Relaxed structures: AgCu2Cl4

Hydrostatic pressure was applied to AgCu2Cl4. The atoms and the lattice relaxed at each pressure.

AgCu2Cl4 (P-42m), relaxed in PBEsol (VASP):
{"group": "P-42m", "cell": {"a": 5.194, "c": 5.848}, "sites": [["Ag", "1a", 0, 0, 0], ["Cl", "4n", 0.2617, 0.2617, 0.2751], ["Cu", "2f", 0, 0.5, 0.5]]}

AgCu2Cl4 (P-42m), relaxed in AM05 (SIESTA):
{"group": "P-42m", "cell": {"a": 5.238, "c": 5.982}, "sites": [["Ag", "1a", 0, 0, 0], ["Cl", "4n", 0.2629, 0.2629, 0.2751], ["Cu", "2f", 0, 0.5, 0.5]]}

AgCu2Cl4 (P-42m), at 1 GPa, relaxed in r2SCAN (VASP):
{"group": "P-42m", "cell": {"a": 5.17, "c": 5.902}, "sites": [["Ag", "1a", 0, 0, 0], ["Cl", "4n", 0.2668, 0.2668, 0.2723], ["Cu", "2f", 0, 0.5, 0.5]]}

AgCu2Cl4 (P-42m), at 1 GPa, relaxed in PBEsol (VASP):
{"group": "P-42m", "cell": {"a": 5.142, "c": 5.756}, "sites": [["Ag", "1a", 0, 0, 0], ["Cl", "4n", 0.2666, 0.2666, 0.2702], ["Cu", "2f", 0, 0.5, 0.5]]}

AgCu2Cl4 (P-42m), at 1 GPa, relaxed in AM05 (SIESTA):
{"group": "P-42m", "cell": {"a": 5.183, "c": 5.866}, "sites": [["Ag", "1a", 0, 0, 0], ["Cl", "4n", 0.2683, 0.2683, 0.2698], ["Cu", "2f", 0, 0.5, 0.5]]}

AgCu2Cl4 (P-42m), at 2 GPa, relaxed in r2SCAN (VASP):
{"group": "P-42m", "cell": {"a": 5.149, "c": 5.753}, "sites": [["Ag", "1a", 0, 0, 0], ["Cl", "4n", 0.2713, 0.2713, 0.2676], ["Cu", "2f", 0, 0.5, 0.5]]}

AgCu2Cl4 (P-42m), at 2 GPa, relaxed in PBEsol (VASP):
{"group": "P-42m", "cell": {"a": 5.113, "c": 5.634}, "sites": [["Ag", "1a", 0, 0, 0], ["Cl", "4n", 0.2713, 0.2713, 0.2654], ["Cu", "2f", 0, 0.5, 0.5]]}

AgCu2Cl4 (P-42m), at 2 GPa, relaxed in AM05 (SIESTA):
{"group": "P-42m", "cell": {"a": 5.146, "c": 5.742}, "sites": [["Ag", "1a", 0, 0, 0], ["Cl", "4n", 0.273, 0.273, 0.2649], ["Cu", "2f", 0, 0.5, 0.5]]}

AgCu2Cl4 (P-42m), at 4 GPa, relaxed in r2SCAN (VASP):
{"group": "P-42m", "cell": {"a": 5.112, "c": 5.543}, "sites": [["Ag", "1a", 0, 0, 0], ["Cl", "4n", 0.2776, 0.2776, 0.2605], ["Cu", "2f", 0, 0.5, 0.5]]}

AgCu2Cl4 (P-42m), at 4 GPa, relaxed in PBEsol (VASP):
{"group": "P-42m", "cell": {"a": 5.093, "c": 5.369}, "sites": [["Ag", "1a", 0, 0, 0], ["Cl", "4n", 0.2789, 0.2789, 0.2568], ["Cu", "2f", 0, 0.5, 0.5]]}

AgCu2Cl4 (P-42m), at 4 GPa, relaxed in AM05 (SIESTA):
{"group": "P-42m", "cell": {"a": 5.125, "c": 5.451}, "sites": [["Ag", "1a", 0, 0, 0], ["Cl", "4n", 0.2808, 0.2808, 0.2557], ["Cu", "2f", 0, 0.5, 0.5]]}
